Ni8AuInSn2 (P3m1)

Ni8AuInSn2 was derived from Ni8AuCuSn2 (P3m1; itself made from Ni3Sn by substitution) by replacing Cu by In.

Method
We optimised the atoms and lattice with plane-wave PBEsol in our DFT code, keeping the symmetry. We then ran r2SCAN (VASP) on the result. For comparison we relaxed it with the hybrid HSE06 (our DFT code) and the machine-learned potential MACE-MPA-0.

Computing times, on virtual CPUs of a shared AMD EPYC server
Method | k-points | One run
PBEsol (our DFT code) | 9×9×3 | 61 s on 1 CPU
r2SCAN (VASP) | 9×9×3 | not given
TM (VASP) | 9×9×3 | not given
HSE06 (our DFT code) | 9×9×3 | 1.7 min on 8 CPUs
MACE-MPA-0 | n/a | under 1 s on 1 CPU
One run is the wall time to compute the 12-atom cell from scratch, at fixed geometry with those k-points, plus any analysis of its bands, orbitals and charges, which differs between methods.

A machine-learned potential finds that this structure, once disturbed, distorts and gains at least 52 meV per atom. The properties listed below are for a state with no moment on Ni. HSE06 tends to make a metal's bands too wide and its moments too large, so a GGA is often nearer to measurement. The density of states is a broadened average over interpolated bands, and can be 20% or more from the value at the Fermi level itself.

Properties
Method | Formation energy (eV/atom) | Volume per atom (Å³) | Density of states within 0.4 eV of E_F (states/eV per atom)
PBEsol | −0.069 | 13.27 | 0.89
HSE06 | −0.040 | 13.40 | 0.43
MACE-MPA-0 | −0.044 | 13.76 | n/a
r2SCAN | n/a | n/a | 0.80

It has no band gap in PBEsol, and the states at the Fermi level are mainly Ni d. It has none in HSE06 either.

Stability
At 0 K, MACE-MPA-0 finds almost no stiffness against one strain.

Structure
Trigonal, P3m1 (No. 156), with a = 4.158 Å, c = 10.633 Å
Ni 1b (1/3, 2/3, 0.8276), 1c (2/3, 1/3, 0.8968), 1a (0, 0, 0.7364), 1a (0, 0, 0.5009), 1b (1/3, 2/3, 0.5903), 1c (2/3, 1/3, 0.4264), 1c (2/3, 1/3, 0.1901), 1a (0, 0, 0.2554)
In 1b (1/3, 2/3, 0.0834)
Sn 1c (2/3, 1/3, 0.6636), 1b (1/3, 2/3, 0.3541)
Au 1a (0, 0, 0.9751)